Relaxed structures: PbCo2F6

One point defect at a time was put into PbCo2F6: Co vacancy; Pb-on-Co antisite; Pb interstitial. The perfect cell has 27 atoms. Its lattice was held, and the atoms relaxed.

PbCo2F6 (P-31m), spin-polarized, relaxed in PBEsol (Quantum ESPRESSO):
{"group": "P-31m", "cell": {"a": 5.208, "c": 5.429}, "sites": [["Co", "2d", "1/3", "2/3", 0.5], ["F", "6k", 0, 0.3604, 0.2891], ["Pb", "1a", 0, 0, 0]]}

A neutral Pb-on-Co antisite in PbCo2F6 (P-31m), 27-atom cell, spin-polarized, relaxed in PBEsol (Quantum ESPRESSO):
{"group": "R32", "cell": {"a": 9.02, "c": 16.287}, "sites": [["Co", "6c", 0, 0, 0.1531], ["Co", "9e", 0, 0.3615, 0.5], ["F", "18f", 0.0793, 0.2453, 0.5853], ["F", "18f", 0.095, 0.2073, 0.224], ["F", "18f", 0.1041, 0.8854, 0.9123], ["Pb", "3b", 0, 0, 0.5], ["Pb", "9d", 0, 0.6477, 0]]}

A neutral Pb interstitial in PbCo2F6 (P-31m), 27-atom cell, spin-polarized, relaxed in PBEsol (Quantum ESPRESSO):
28
Lattice="2.6039 -4.5101 -5.4289 -5.2078 0 -5.4289 2.6039 4.5101 -5.4289" pbc="T T T"
F 0.68 1.178 -13.164
F 3.035 0.089 -12.056
F -1.44 2.673 -12.056
Pb -0.739 -1.279 -10.979
Pb -2.541 -4.401 -10.82
Pb 0.793 1.373 -10.828
F 1.472 -2.737 -9.616
F -3.107 -0.094 -9.616
F 1.834 0.135 -9.132
F -0.8 1.656 -9.132
F -0.765 -1.325 -8.626
Co 2.514 -1.56 -8.33
Co -2.608 1.397 -8.33
Co 0.077 -3.134 -8.153
Co -2.753 -1.5 -8.153
Co 2.606 1.655 -7.988
Co 0.131 3.084 -7.988
F 3.234 -0.064 -7.127
F -1.672 2.769 -7.127
F 1.114 -1.829 -6.919
F -2.141 0.051 -6.919
F 0.987 1.709 -6.752
Pb -0.055 -0.095 -5.481
F 1.429 -2.733 -4.011
F -3.082 -0.129 -4.011
F 1.683 2.914 -3.912
F -0.6 -1.039 -3.212
F 0.713 1.236 -2.143
